Relaxed structures: Ti2NbN3

Biaxial strain was applied to Ti2NbN3 in the (100) plane. Positive strain is tensile. Indices refer to the conventional cell of the ordered crystal (Immm). On the cubic axes of the simpler crystal in which Ti and Nb aren't told apart, (100) is of the type {110}. The atoms and the rest of the lattice relaxed, so that the only stress is the imposed one.

Ti2NbN3 (Immm), +1% biaxial strain in the (100) plane, relaxed in PBE (VASP):
{"group": "Immm", "cell": {"a": 3.017, "b": 4.355, "c": 9.261}, "sites": [["N", "2d", 0, 0.5, 0], ["N", "4j", 0, 0.5, 0.3259], ["Nb", "2a", 0, 0, 0], ["Ti", "4i", 0, 0, 0.335]]}

Ti2NbN3 (Immm), +2% biaxial strain in the (100) plane, relaxed in PBE (VASP):
{"group": "Immm", "cell": {"a": 2.998, "b": 4.399, "c": 9.353}, "sites": [["N", "2d", 0, 0.5, 0], ["N", "4j", 0, 0.5, 0.3258], ["Nb", "2a", 0, 0, 0], ["Ti", "4i", 0, 0, 0.3351]]}

Ti2NbN3 (Immm), +2% biaxial strain in the (100) plane, other dimensions held, relaxed in PBE (VASP):
{"group": "Immm", "cell": {"a": 3.037, "b": 4.399, "c": 9.353}, "sites": [["N", "2d", 0, 0.5, 0], ["N", "4j", 0, 0.5, 0.3262], ["Nb", "2a", 0, 0, 0], ["Ti", "4i", 0, 0, 0.3348]]}
